Ba3Sc4O9 (R-3m)

The starting structure is a calculated one, made by putting other elements into a structure from the Materials Project or the Crystallography Open Database and relaxing it with the learned potential PET-OMat.

Method
Structure relaxed by r2SCAN in our DFT code. Relaxed separately: PBEsol (our DFT code) and the machine-learned potential SevenNet-l3i5.

Computing times, on virtual CPUs of a shared AMD EPYC server
Method | k-points | One run
r2SCAN (our DFT code) | 5×5×5 | 56 s on 1 CPU
r2SCAN (VASP) | 5×5×5 | not given
PBEsol (our DFT code) | 5×5×5 | 37 s on 1 CPU
r2SCAN+D3(BJ)-ATM (our DFT code) | 5×5×5 | 25 s on 1 CPU
mBEEF (VASP) | 5×5×5 | not given
HSE06 (our DFT code) | 2×2×2 | 31 s on 1 CPU
HSE06 (VASP) | 2×2×2 | not given
HSEsol (VASP) | 3×3×3 | not given
SevenNet-l3i5 | n/a | under 1 s on 1 CPU
One run is the wall time to compute the 16-atom cell from scratch, at fixed geometry with those k-points, plus any analysis of its bands, orbitals and charges, which differs between methods. Semilocal runs correct the energies, forces and stresses of HSE06 (our DFT code) and HSE06 (VASP) for a coarse k-mesh, and a single run's time leaves them out.

Structure
data_Ba3Sc4O9
_symmetry_space_group_name_H-M 'R-3m'
_symmetry_Int_Tables_number 166
_cell_length_a 5.789
_cell_length_b 5.789
_cell_length_c 23.817
_cell_angle_alpha 90
_cell_angle_beta 90
_cell_angle_gamma 120
loop_
_atom_site_label
_atom_site_fract_x
_atom_site_fract_y
_atom_site_fract_z
O1 0 0.5 0
O2 0.3439 0.1719 0.1102
Sc1 0 0 0.1577
Sc2 0 0 0.2821
Ba1 0 0 0
Ba2 0 0 0.4211

Sc has 6 O at 2.06 to 2.25 Å.

Properties
Formation energy (eV/atom): r2SCAN gives −3.531, PBEsol gives −3.330, SevenNet-l3i5 gives −3.223
Bulk modulus (GPa): PBEsol gives 130, SevenNet-l3i5 gives 118
Shear modulus (GPa): PBEsol gives 67, SevenNet-l3i5 gives 60

Stability
At 0 K, PBEsol finds it unstable, with imaginary vibration at the zone centre (down to 74i cm⁻¹).